Relaxed structures: CuB2C8N8

Sheets with different numbers of (001) layers were taken from layered CuB2C8N8, stacked as in the bulk. Each sheet stands free in vacuum, and its atoms and in-plane lattice relaxed.

CuB2C8N8 (C2/m), spin-polarized, relaxed in r2SCAN+D3(BJ) (our DFT code):
{"group": "C2/m", "cell": {"a": 13.121, "b": 7.256, "c": 5.913, "beta": 93.72}, "sites": [["B", "4i", 0.1669, 0.5, 0.3587], ["C", "4i", 0.1625, 0.5, 0.6249], ["C", "4i", 0.2183, 0, 0.7065], ["C", "8j", 0.111, 0.3226, 0.255], ["Cu", "2a", 0, 0, 0], ["N", "4i", 0.1341, 0, 0.7502], ["N", "4i", 0.1606, 0.5, 0.8195], ["N", "8j", 0.071, 0.194, 0.1797]]}

CuB2C8N8 (C2/m), spin-polarized, relaxed in rVV10 (our DFT code):
{"group": "C2/m", "cell": {"a": 13.196, "b": 7.301, "c": 5.92, "beta": 94.02}, "sites": [["B", "4i", 0.1668, 0.5, 0.3641], ["C", "4i", 0.1621, 0.5, 0.631], ["C", "4i", 0.2185, 0, 0.7001], ["C", "8j", 0.1111, 0.323, 0.2588], ["Cu", "2a", 0, 0, 0], ["N", "4i", 0.1342, 0, 0.7438], ["N", "4i", 0.1601, 0.5, 0.8268], ["N", "8j", 0.0712, 0.1942, 0.1821]]}

CuB2C8N8 (C2/m), spin-polarized, relaxed in r2SCAN+D3(BJ)-ATM (our DFT code):
{"group": "C2/m", "cell": {"a": 13.143, "b": 7.262, "c": 5.93, "beta": 93.71}, "sites": [["B", "4i", 0.1668, 0.5, 0.3567], ["C", "4i", 0.1624, 0.5, 0.6223], ["C", "4i", 0.2184, 0, 0.7081], ["C", "8j", 0.1111, 0.3226, 0.2535], ["Cu", "2a", 0, 0, 0], ["N", "4i", 0.1343, 0, 0.7515], ["N", "4i", 0.1604, 0.5, 0.8163], ["N", "8j", 0.071, 0.1941, 0.1788]]}

CuB2C8N8 (C2/m), spin-polarized, relaxed in HSE06+D3 (VASP):
{"group": "C2/m", "cell": {"a": 13.211, "b": 7.283, "c": 5.995, "beta": 93.48}, "sites": [["B", "4i", 0.1659, 0.5, 0.3553], ["C", "4i", 0.1614, 0.5, 0.6174], ["C", "4i", 0.2202, 0, 0.7105], ["C", "8j", 0.1106, 0.3234, 0.2536], ["Cu", "2a", 0, 0, 0], ["N", "4i", 0.137, 0, 0.7567], ["N", "4i", 0.1592, 0.5, 0.8093], ["N", "8j", 0.0706, 0.1956, 0.1793]]}

A sheet of CuB2C8N8 (C2/m), 1 layer, spin-polarized, relaxed in r2SCAN+D3(BJ) (our DFT code):
19
Lattice="7.5095 0.0621 0 -3.4657 6.266 0 0 0 22.7668" pbc="T T F"
N 4.24 2.345 6.473
C 4.11 2.273 7.616
B 3.95 2.185 9.171
C 2.616 1.447 9.605
C 5.178 1.408 9.823
C 3.945 3.638 9.823
N 1.657 0.916 9.953
N 6.055 0.868 10.329
N 3.954 4.668 10.329
Cu 0 0 11.383
N 0.09 1.66 12.438
N -2.012 5.46 12.438
N 2.387 5.412 12.814
C 0.099 2.69 12.943
C -1.134 4.92 12.943
C 1.427 4.881 13.162
B 0.093 4.143 13.595
C -0.066 4.055 15.151
N -0.196 3.983 16.294

A sheet of CuB2C8N8 (C2/m), 1 layer, spin-polarized, relaxed in rVV10 (our DFT code):
19
Lattice="7.5829 0.0748 0 -3.4894 6.3087 0 0 0 22.7668" pbc="T T F"
N 4.292 2.374 6.44
C 4.163 2.303 7.593
B 4.004 2.214 9.154
C 2.665 1.474 9.589
C 5.237 1.434 9.807
C 3.998 3.674 9.807
N 1.697 0.939 9.938
N 6.121 0.89 10.315
N 4.007 4.712 10.315
Cu 0 0 11.383
N 0.086 1.671 12.452
N -2.028 5.493 12.452
N 2.396 5.445 12.828
C 0.095 2.71 12.959
C -1.144 4.949 12.959
C 1.429 4.91 13.178
B 0.09 4.169 13.613
C -0.07 4.081 15.174
N -0.198 4.01 16.326

A sheet of CuB2C8N8 (C2/m), 1 layer, spin-polarized, relaxed in r2SCAN+D3(BJ)-ATM (our DFT code):
19
Lattice="7.5142 0.0636 0 -3.4667 6.2677 0 0 0 22.7668" pbc="T T F"
N 4.239 2.345 6.475
C 4.112 2.274 7.618
B 3.953 2.187 9.174
C 2.619 1.449 9.608
C 5.182 1.41 9.825
C 3.948 3.64 9.825
N 1.659 0.918 9.955
N 6.06 0.87 10.328
N 3.958 4.671 10.328
Cu 0 0 11.383
N 0.09 1.66 12.439
N -2.013 5.461 12.439
N 2.388 5.413 12.811
C 0.099 2.691 12.942
C -1.134 4.921 12.942
C 1.428 4.882 13.159
B 0.094 4.145 13.593
C -0.064 4.057 15.149
N -0.192 3.986 16.292

A sheet of CuB2C8N8 (C2/m), 1 layer, spin-polarized, relaxed in HSE06+D3 (VASP):
19
Lattice="7.5195 0.063 0 -3.4697 6.2731 0 0 0 22.7668" pbc="T T F"
N 4.232 2.341 6.438
C 4.11 2.273 7.583
B 3.96 2.19 9.138
C 2.632 1.456 9.586
C 5.187 1.417 9.79
C 3.957 3.641 9.79
N 1.68 0.929 9.963
N 6.06 0.881 10.307
N 3.968 4.665 10.307
Cu 0 0 11.383
N 0.082 1.671 12.46
N -2.011 5.455 12.46
N 2.37 5.407 12.804
C 0.093 2.695 12.977
C -1.137 4.92 12.977
C 1.418 4.88 13.181
B 0.09 4.146 13.629
C -0.061 4.063 15.184
N -0.183 3.995 16.329

A sheet of CuB2C8N8 (C2/m), 2 layers, spin-polarized, relaxed in r2SCAN+D3(BJ) (our DFT code):
38
Lattice="7.5037 0.033 0 -3.4877 6.3057 0 0 0 28.672" pbc="T T F"
N 4.194 2.32 6.449
C 4.081 2.257 7.595
B 3.94 2.179 9.154
C 2.608 1.443 9.59
C 5.172 1.396 9.786
C 3.931 3.639 9.786
N 1.644 0.909 9.919
N 6.06 0.839 10.249
N 3.931 4.688 10.249
Cu 0.045 0.025 11.247
N 0.083 1.658 12.358
N -2.039 5.494 12.358
N 3.887 2.15 12.464
C 0.068 2.691 12.855
C -1.172 4.933 12.855
N 2.373 5.43 12.865
C 1.392 4.887 13.131
B 0.046 4.143 13.497
C 3.78 2.091 13.61
C -0.124 4.049 15.062
B 3.61 1.997 15.175
C 2.264 1.252 15.541
N 1.283 0.71 15.807
C 4.828 1.207 15.817
C 3.588 3.448 15.817
N -0.231 3.989 16.208
N 5.695 0.645 16.314
N 3.573 4.481 16.314
Cu 3.611 6.114 17.425
N -0.275 1.452 18.423
N -2.404 5.301 18.423
N 2.012 5.23 18.753
C -0.275 2.501 18.886
C -1.516 4.743 18.886
C 1.048 4.697 19.082
B -0.284 3.96 19.518
C -0.426 3.882 21.077
N -0.538 3.82 22.223

A sheet of CuB2C8N8 (C2/m), 2 layers, spin-polarized, relaxed in rVV10 (our DFT code):
38
Lattice="7.5627 0.0403 0 -3.5092 6.3445 0 0 0 28.672" pbc="T T F"
N 4.25 2.351 6.409
C 4.132 2.286 7.563
B 3.985 2.204 9.127
C 2.647 1.464 9.561
C 5.219 1.417 9.765
C 3.974 3.668 9.765
N 1.675 0.926 9.89
N 6.114 0.854 10.231
N 3.973 4.725 10.231
Cu 0.061 0.034 11.23
N 0.088 1.674 12.359
N 3.953 2.186 12.43
N -2.044 5.53 12.359
C 0.07 2.712 12.867
C -1.175 4.962 12.867
N 2.389 5.464 12.918
C 1.397 4.916 13.171
B 0.042 4.166 13.52
C 3.835 2.121 13.583
C -0.144 4.063 15.089
B 3.649 2.018 15.152
C 2.293 1.268 15.501
N 1.302 0.72 15.754
C 4.865 1.222 15.805
C 3.621 3.472 15.805
N -0.262 3.998 16.242
N 5.734 0.654 16.313
N 3.602 4.51 16.313
Cu 3.63 6.15 17.442
N -0.282 1.458 18.441
N -2.424 5.33 18.441
N 2.016 5.258 18.782
C -0.284 2.516 18.907
C -1.529 4.767 18.907
C 1.044 4.72 19.111
B -0.294 3.98 19.545
C -0.442 3.898 21.109
N -0.56 3.833 22.263

A sheet of CuB2C8N8 (C2/m), 2 layers, spin-polarized, relaxed in r2SCAN+D3(BJ)-ATM (our DFT code):
38
Lattice="7.5118 0.0348 0 -3.4899 6.3097 0 0 0 28.672" pbc="T T F"
N 4.202 2.324 6.453
C 4.088 2.261 7.599
B 3.945 2.182 9.158
C 2.612 1.445 9.591
C 5.177 1.399 9.789
C 3.936 3.642 9.789
N 1.647 0.911 9.915
N 6.067 0.841 10.249
N 3.937 4.693 10.249
Cu 0.047 0.026 11.244
N 0.086 1.661 12.353
N -2.037 5.5 12.353
N 3.891 2.152 12.473
C 0.072 2.696 12.847
C -1.168 4.938 12.847
N 2.378 5.435 12.862
C 1.397 4.892 13.125
B 0.05 4.148 13.489
C 3.783 2.092 13.619
C -0.122 4.053 15.053
B 3.612 1.998 15.183
C 2.265 1.253 15.547
N 1.284 0.71 15.81
C 4.83 1.207 15.825
C 3.589 3.449 15.825
N -0.23 3.993 16.199
N 5.698 0.645 16.319
N 3.575 4.484 16.319
Cu 3.614 6.119 17.428
N -0.275 1.453 18.423
N -2.406 5.304 18.423
N 2.015 5.234 18.756
C -0.275 2.503 18.883
C -1.516 4.746 18.883
C 1.049 4.7 19.081
B -0.283 3.963 19.514
C -0.426 3.884 21.073
N -0.54 3.821 22.219

A sheet of CuB2C8N8 (C2/m), 2 layers, spin-polarized, relaxed in HSE06+D3 (VASP):
38
Lattice="7.5228 0.0322 0 -3.4973 6.323 0 0 0 28.672" pbc="T T F"
N 4.199 2.323 6.351
C 4.09 2.262 7.497
B 3.955 2.187 9.055
C 2.627 1.453 9.504
C 5.186 1.406 9.686
C 3.947 3.645 9.686
N 1.671 0.924 9.861
N 6.071 0.852 10.161
N 3.948 4.689 10.161
Cu 0.034 0.019 11.187
N 0.069 1.667 12.313
N -2.048 5.496 12.313
N 3.904 2.159 12.505
C 0.054 2.697 12.817
C -1.184 4.935 12.817
N 2.346 5.426 12.774
C 1.373 4.888 13.073
B 0.032 4.147 13.458
C 3.796 2.099 13.651
C -0.131 4.056 15.021
B 3.632 2.009 15.214
C 2.292 1.268 15.599
N 1.319 0.729 15.898
C 4.848 1.221 15.855
C 3.611 3.458 15.855
N -0.24 3.996 16.167
N 5.713 0.66 16.359
N 3.595 4.488 16.359
Cu 3.631 6.137 17.485
N -0.284 1.466 18.511
N -2.406 5.304 18.511
N 1.994 5.232 18.811
C -0.283 2.51 18.986
C -1.521 4.749 18.986
C 1.037 4.702 19.168
B -0.29 3.968 19.617
C -0.425 3.894 21.175
N -0.535 3.833 22.321
